Relaxed structures: SnSi2

Films of SnSi2 with (110) faces were cut to different thicknesses. Each has the bulk's composition, and bare surfaces. Indices refer to the conventional cell of the ordered crystal (I41/amd). The in-plane lattice was held at the bulk's, and all atoms relaxed.

SnSi2 (I41/amd), relaxed in LDA (VASP):
{"group": "I4_1/amd", "origin": 2, "cell": {"a": 4.935, "c": 9.422}, "sites": [["Si", "8e", 0, 0.25, 0.2474], ["Sn", "4a", 0, 0.25, 0.875]]}

The (110) surface of SnSi2 (I41/amd), 3.5 Å film, relaxed in LDA (VASP):
6
Lattice="5.8626 -0.0001 0 -1.7089 5.6081 0 0 0 14.7447" pbc="T T F"
Sn 0.407 1.869 6.389
Si 3.485 4.059 6.733
Si 1.484 5.288 6.733
Si 4.34 1.255 8.011
Si 2.338 2.484 8.011
Sn -0.447 4.673 8.356

The (110) surface of SnSi2 (I41/amd), 5.2 Å film, relaxed in LDA (VASP):
9
Lattice="5.8626 -0.0001 0 -1.7089 5.6081 0 0 0 16.4894" pbc="T T F"
Sn 0.407 1.869 6.587
Si 3.435 3.905 6.662
Si 1.534 5.442 6.662
Si 4.28 1.172 8.245
Si 2.398 2.566 8.245
Sn -0.447 4.673 8.245
Si 1.42 1.184 9.827
Si -0.605 2.554 9.827
Sn 2.484 4.673 9.903

The (110) surface of SnSi2 (I41/amd), 7.0 Å film, relaxed in LDA (VASP):
12
Lattice="5.8626 -0.0001 0 -1.7089 5.6081 0 0 0 18.2341" pbc="T T F"
Sn 0.407 1.869 6.063
Si 3.454 3.904 7.003
Si 1.515 5.443 7.003
Si 4.505 1.609 7.996
Si 2.173 2.13 7.996
Sn -0.447 4.673 8.621
Sn 2.484 4.673 9.613
Si 1.574 1.609 10.238
Si 5.104 2.13 10.238
Si 0.523 3.904 11.231
Si -1.417 5.443 11.231
Sn 3.339 1.869 12.172

The (110) surface of SnSi2 (I41/amd), 8.7 Å film, relaxed in LDA (VASP):
15
Lattice="5.8626 -0.0001 0 -1.7089 5.6081 0 0 0 19.9788" pbc="T T F"
Sn 0.407 1.869 6.368
Si 3.445 3.944 6.669
Si 1.523 5.403 6.669
Si 4.359 1.223 8.173
Si 2.319 2.515 8.173
Sn -0.447 4.673 8.268
Si 1.362 1.162 9.989
Si -0.547 2.576 9.989
Sn 2.484 4.673 9.989
Sn 3.339 1.869 11.711
Si 0.468 3.886 11.806
Si -1.362 5.461 11.806
Si 3.462 3.967 13.31
Si 1.506 5.38 13.31
Sn 0.407 1.869 13.611
